Computed properties of Ta2Nb2Se3S3 (Pm)

This crystal was built from Nb2Se3 (P21/m) by making a 1 + 1 superlattice of Se and S (010) planes, then replacing 50% of the Nb by Ta in an ordered pattern.

r2SCAN: meta-GGA DFT (our DFT code), gave the structure
HSE06: hybrid DFT (our DFT code), relaxed for itself
PBEsol: plane-wave DFT (our DFT code), relaxed for itself
HISS+SOC: hybrid DFT (our DFT code), relaxed for itself

Computing times, on virtual CPUs of a shared AMD EPYC server
Method | k-points | One run
r2SCAN (our DFT code) | 9×5×4 | 1.7 min on 1 CPU
PBEsol (our DFT code) | 9×5×4 | 74 s on 1 CPU
LAK (VASP) | 9×5×4 | not given
HSE06 (our DFT code) | 9×5×4 | 82 s on 6 CPUs
HISS+SOC (our DFT code) | 9×5×4 | 6.3 min on 16 CPUs
One run is the wall time to compute the 10-atom cell from scratch, at fixed geometry with those k-points, plus any analysis of its bands, orbitals and charges, which differs between methods.

The formation energy's elemental references include the S8 molecule. HSE06 tends to make a metal's bands too wide and its moments too large, so a GGA is often nearer to measurement. HISS+SOC tends to make a metal's bands too wide and its moments too large, so a GGA is often nearer to measurement. HISS is a doubly range-separated hybrid on PBE, with exact exchange only at middle range. The density of states is a broadened average over interpolated bands, and can be 20% or more from the value at the Fermi level itself.

The crystal is monoclinic (Pm). Its primitive cell in fractional coordinates:
a, b, c = 3.395, 6.431, 9.15 Å; α, β, γ = 104.33°, 90°, 90°
S 0.25 0.4872 0.6916
S 0.25 0.2516 0.9983
S 0.25 0.0432 0.3396
Se 0.75 0.5307 0.2936
Se 0.75 0.7149 0.0138
Se 0.75 0.9786 0.6579
Nb 0.25 0.8782 0.866
Nb 0.75 0.323 0.5036
Ta 0.75 0.1082 0.1379
Ta 0.25 0.6844 0.4977

At 0 K, PBEsol finds no imaginary vibration at the zone centre. Its r2SCAN energy of mixing from Nb4Se3S3 and Ta4Se3S3 in the Pm structure is −5 meV/atom.

Property | r2SCAN | HSE06 | PBEsol | HISS+SOC
Formation energy (eV/atom) | −1.070 | −1.054 | −1.005 | n/a
Volume per atom (Å³) | 19.36 | 19.03 | 18.40 | 18.96
Bulk modulus (GPa) | 76 | n/a | 94 | n/a
Density of states within 0.4 eV of E_F (states/eV per atom) | 0.43 | 0.31 | 0.42 | 0.27
Shear modulus (GPa) | 47 | n/a | 53 | n/a
Debye temperature from elasticity (K) | 307 | n/a | 325 | n/a

It has no band gap in r2SCAN, and the states at the Fermi level are mainly Nb d and Ta d. It has none in HSE06 or HISS+SOC either.